Mn3Ni (P-6m2)

Mn3Ni was derived from Mn3Co (P-6m2) by replacing Co by Ni.

Structure relaxed by PBEsol in the program VASP. Relaxed separately: the machine-learned potential MACE-MPA-0.

Computing times, on virtual CPUs of a shared Intel Xeon server
Method | k-points | One run
PBEsol (VASP) | 17×17×5 | not given
RPA@r2SCAN (VASP) | n/a | not given
MACE-MPA-0 | n/a | under 1 s on 1 CPU
PBEsol+DMFT (w2dynamics) | 16×16×4 | 16 min on 8 CPUs
One run is the wall time to compute the 4-atom cell from scratch, at fixed geometry with those k-points, plus any analysis of its bands, orbitals and charges, which differs between methods. The RPA's time for a cell covers about twenty starts of its program, on the primitive cell and several k-meshes, which count as one run. DMFT's k-points and times are for primitive cells, which can have fewer atoms, and one run covers its bands and all the iterations of its loop.

The properties listed below are for a state with no moment on Mn or Ni. The formation energy's elemental references include antiferromagnetic fcc Mn. The density of states is a broadened average over interpolated bands, and can be 20% or more from the value at the Fermi level itself.

The crystal is hexagonal (P-6m2). Its primitive cell in extended XYZ format, in Å:
4
Lattice="2.4451 0 0 -1.2226 2.1175 0 0 0 7.95" pbc="T T T"
Mn 0 0 0
Mn 0 1.412 1.963
Mn 0 1.412 5.987
Ni 0 0 3.975

At 0 K, MACE-MPA-0 finds no imaginary vibration in a supercell of 64 atoms. The RPA's numerical error is about 5 meV per atom in a crystal with a clear gap and 15 in one without, or at times three times that, so it doesn't resolve smaller differences. Its formation energies count from magnetic elements whose own energies can be 0.1 to 0.2 eV per atom off. In RPA@r2SCAN (VASP), at the PBEsol geometry and so with some strain energy, this crystal's formation energy from the elements is 0.059 eV/atom.

Property | Method and value
Formation energy (eV/atom) | PBEsol gives −0.013, MACE-MPA-0 gives −0.017
Volume per atom (Å³) | PBEsol gives 10.29, MACE-MPA-0 gives 11.05
Bulk modulus (GPa) | MACE-MPA-0 gives 166
Density of states within 0.4 eV of E_F (states/eV per atom) | PBEsol gives 1.43

It has no band gap in PBEsol, and the states at the Fermi level are mainly Mn d and Ni d. The force field MEAM disagrees on the volume per atom, giving 12.10 Å³. Dynamical mean-field theory (PBEsol+DMFT in w2dynamics; U = 6 eV and J = 0.76 eV on Mn d; U = 8.5 eV and J = 0.93 eV on Ni d) describes the paramagnet at 600 K. Such results depend on U and J. The paramagnet is a Fermi liquid. It has a mass enhancement of 1.7 and no large unscreened d moment.